Relaxed structures: RuO2

The outermost plane of O on both faces of a (100) film of RuO2 was replaced by S or Se. The film has 15 atoms in its cell. They relaxed, at the in-plane lattice that an earlier step gave it.

A (100) film of RuO2, about 11 Å thick, relaxed in PBEsol (VASP):
15
Lattice="4.4661 0 0 0 3.0941 0 0 0 23.6641" pbc="T T F"
O 0.59 1.547 6.391
Ru 0.06 0 7.354
O 3.556 1.547 8.186
O 1.364 0 8.719
Ru 2.222 1.547 9.588
O 3.107 0 10.451
O 0.873 1.547 10.973
Ru 0 0 11.832
O 3.593 1.547 12.691
O 1.359 0 13.213
Ru 2.244 1.547 14.076
O 3.102 0 14.945
O 0.91 1.547 15.478
Ru 4.406 0 16.31
O 3.876 1.547 17.273

A (100) film of RuO2, about 11 Å thick, with S for the outermost O, relaxed in PBEsol (VASP):
15
Lattice="4.4661 0 0 0 3.0941 0 0 0 23.8811" pbc="T T F"
S 0.188 1.547 5.822
Ru 0.056 0 7.457
O 3.563 1.547 8.305
O 1.374 0 8.808
Ru 2.23 1.547 9.688
O 3.115 0 10.564
O 0.872 1.547 11.077
Ru 0 0 11.941
O 3.594 1.547 12.804
O 1.352 0 13.317
Ru 2.236 1.547 14.193
O 3.092 0 15.074
O 0.903 1.547 15.576
Ru 4.41 0 16.424
S 4.278 1.547 18.059

A (100) film of RuO2, about 11 Å thick, with Se for the outermost O, relaxed in PBEsol (VASP):
15
Lattice="4.4661 0 0 0 3.0941 0 0 0 23.8811" pbc="T T F"
Se 0.174 1.547 5.643
Ru 0.047 0 7.478
O 3.568 1.547 8.297
O 1.372 0 8.817
Ru 2.227 1.547 9.69
O 3.108 0 10.565
O 0.869 1.547 11.076
Ru 0 0 11.941
O 3.597 1.547 12.805
O 1.358 0 13.316
Ru 2.239 1.547 14.191
O 3.094 0 15.064
O 0.898 1.547 15.584
Ru 4.419 0 16.403
Se 4.292 1.547 18.239
